Relaxed structures: LaAuInGa2

In LaAuInGa2, a fraction x of the Au atoms was replaced by Ag. Every composition used one cell of 10 atoms with 2 of these sites, and the atoms and the lattice relaxed.

LaAuInGa2 (C2), relaxed in r2SCAN (our DFT code):
{"group": "C2", "cell": {"a": 6.26, "b": 11.251, "c": 4.391, "beta": 134.28}, "sites": [["Au", "2a", 0, 0.6285, 0], ["Ga", "2a", 0, 0.4077, 0], ["Ga", "2b", 0, 0.7612, 0.5], ["In", "2b", 0, 0.2619, 0.5], ["La", "2a", 0, 0.9994, 0]]}

LaAuInGa2 (C2), relaxed in PBEsol (our DFT code):
{"group": "C2", "cell": {"a": 6.207, "b": 11.158, "c": 4.346, "beta": 134.18}, "sites": [["Au", "2a", 0, 0.6284, 0], ["Ga", "2a", 0, 0.4077, 0], ["Ga", "2b", 0, 0.7617, 0.5], ["In", "2b", 0, 0.2618, 0.5], ["La", "2a", 0, 0.999, 0]]}

LaAuInGa2 (C2), relaxed in r2SCAN+SOC (our DFT code):
{"group": "C2", "cell": {"a": 6.262, "b": 11.205, "c": 4.387, "beta": 134.23}, "sites": [["Au", "2a", 0, 0.6291, 0], ["Ga", "2a", 0, 0.408, 0], ["Ga", "2b", 0, 0.7607, 0.5], ["In", "2b", 0, 0.2616, 0.5], ["La", "2a", 0, 0.9992, 0]]}

LaAuInGa2 (C2), relaxed in OFR2 (VASP):
{"group": "C2", "cell": {"a": 6.205, "b": 11.176, "c": 4.349, "beta": 134.29}, "sites": [["Au", "2a", 0, 0.6279, 0], ["Ga", "2a", 0, 0.4075, 0], ["Ga", "2b", 0, 0.7613, 0.5], ["In", "2b", 0, 0.2621, 0.5], ["La", "2a", 0, 0.9998, 0]]}

LaAuInGa2 (C2), relaxed in HSE06 (our DFT code):
{"group": "C2", "cell": {"a": 6.245, "b": 11.318, "c": 4.383, "beta": 134.24}, "sites": [["Au", "2a", 0, 0.6285, 0], ["Ga", "2a", 0, 0.4088, 0], ["Ga", "2b", 0, 0.7612, 0.5], ["In", "2b", 0, 0.2616, 0.5], ["La", "2a", 0, 0.9986, 0]]}

La2AgAuIn2Ga4 (C2), relaxed in PBEsol (our DFT code):
{"group": "C2", "cell": {"a": 6.182, "b": 11.241, "c": 6.216, "beta": 91.24}, "sites": [["Ag", "2b", 0, 0.8718, 0.5], ["Au", "2a", 0, 0.3725, 0], ["Ga", "2a", 0, 0.5922, 0], ["Ga", "2b", 0, 0.0916, 0.5], ["Ga", "4c", 0.249, 0.2374, 0.2492], ["In", "4c", 0.2489, 0.7386, 0.2513], ["La", "2a", 0, 0.0017, 0], ["La", "2b", 0, 0.5011, 0.5]]}

La2AgAuIn2Ga4 (C2), relaxed in r2SCAN+SOC (our DFT code):
{"group": "C2", "cell": {"a": 6.235, "b": 11.321, "c": 6.272, "beta": 91.07}, "sites": [["Ag", "2b", 0, 0.8717, 0.5], ["Au", "2a", 0, 0.3721, 0], ["Ga", "2a", 0, 0.5918, 0], ["Ga", "2b", 0, 0.0925, 0.5], ["Ga", "4c", 0.2485, 0.2378, 0.2485], ["In", "4c", 0.2487, 0.7386, 0.2508], ["La", "2a", 0, 0.0011, 0], ["La", "2b", 0, 0.5006, 0.5]]}

La2AgAuIn2Ga4 (C2), relaxed in OFR2 (VASP):
{"group": "C2", "cell": {"a": 6.181, "b": 11.265, "c": 6.209, "beta": 91.11}, "sites": [["Ag", "2b", 0, 0.8722, 0.5], ["Au", "2a", 0, 0.3727, 0], ["Ga", "2a", 0, 0.592, 0], ["Ga", "2b", 0, 0.0919, 0.5], ["Ga", "4c", 0.249, 0.2376, 0.2494], ["In", "4c", 0.2485, 0.7384, 0.2512], ["La", "2a", 0, 0.0018, 0], ["La", "2b", 0, 0.5001, 0.5]]}

La2AgAuIn2Ga4 (C2), relaxed in HSE06 (our DFT code):
{"group": "C2", "cell": {"a": 6.213, "b": 11.464, "c": 6.252, "beta": 90.99}, "sites": [["Ag", "2b", 0, 0.8727, 0.5], ["Au", "2a", 0, 0.3734, 0], ["Ga", "2a", 0, 0.5912, 0], ["Ga", "2b", 0, 0.0916, 0.5], ["Ga", "4c", 0.2487, 0.237, 0.2485], ["In", "4c", 0.249, 0.7385, 0.2506], ["La", "2a", 0, 0.0014, 0], ["La", "2b", 0, 0.5013, 0.5]]}

LaAgInGa2 (C2), relaxed in r2SCAN (our DFT code):
{"group": "C2", "cell": {"a": 6.203, "b": 11.479, "c": 4.372, "beta": 134.42}, "sites": [["Ag", "2a", 0, 0.6267, 0], ["Ga", "2a", 0, 0.4078, 0], ["Ga", "2b", 0, 0.7638, 0.5], ["In", "2b", 0, 0.2614, 0.5], ["La", "2a", 0, 0.999, 0]]}

LaAgInGa2 (C2), relaxed in PBEsol (our DFT code):
{"group": "C2", "cell": {"a": 6.154, "b": 11.344, "c": 4.325, "beta": 134.31}, "sites": [["Ag", "2a", 0, 0.6271, 0], ["Ga", "2a", 0, 0.4084, 0], ["Ga", "2b", 0, 0.7635, 0.5], ["In", "2b", 0, 0.2612, 0.5], ["La", "2a", 0, 0.9984, 0]]}

LaAgInGa2 (C2), relaxed in mBEEF (VASP):
{"group": "C2", "cell": {"a": 6.217, "b": 11.348, "c": 4.371, "beta": 134.31}, "sites": [["Ag", "2a", 0, 0.6285, 0], ["Ga", "2a", 0, 0.4089, 0], ["Ga", "2b", 0, 0.7618, 0.5], ["In", "2b", 0, 0.2618, 0.5], ["La", "2a", 0, 0.9975, 0]]}

LaAgInGa2 (C2), relaxed in OFR2 (VASP):
{"group": "C2", "cell": {"a": 6.155, "b": 11.373, "c": 4.324, "beta": 134.33}, "sites": [["Ag", "2a", 0, 0.6272, 0], ["Ga", "2a", 0, 0.4087, 0], ["Ga", "2b", 0, 0.7639, 0.5], ["In", "2b", 0, 0.2612, 0.5], ["La", "2a", 0, 0.9977, 0]]}

LaAgInGa2 (C2), relaxed in HSE06 (our DFT code):
{"group": "C2", "cell": {"a": 6.189, "b": 11.603, "c": 4.361, "beta": 134.46}, "sites": [["Ag", "2a", 0, 0.6259, 0], ["Ga", "2a", 0, 0.4085, 0], ["Ga", "2b", 0, 0.7644, 0.5], ["In", "2b", 0, 0.2616, 0.5], ["La", "2a", 0, 0.9983, 0]]}
